Relaxed structures: CoSbO3

In CoSbO3, every Co atom was replaced by V, Mn or Ni. Each began in the structure of CoSbO3, and the atoms and the lattice relaxed within its symmetry.

NiSbO3 (P4mm), unstable to distortion according to a learned potential, relaxed in rev-vdW-DF2 (VASP):
{"group": "P4mm", "cell": {"a": 3.697, "c": 4.116}, "sites": [["Ni", "1b", 0.5, 0.5, 0.6233], ["O", "1b", 0.5, 0.5, 0.1542], ["O", "2c", 0, 0.5, 0.7103], ["Sb", "1a", 0, 0, 0.0305]]}
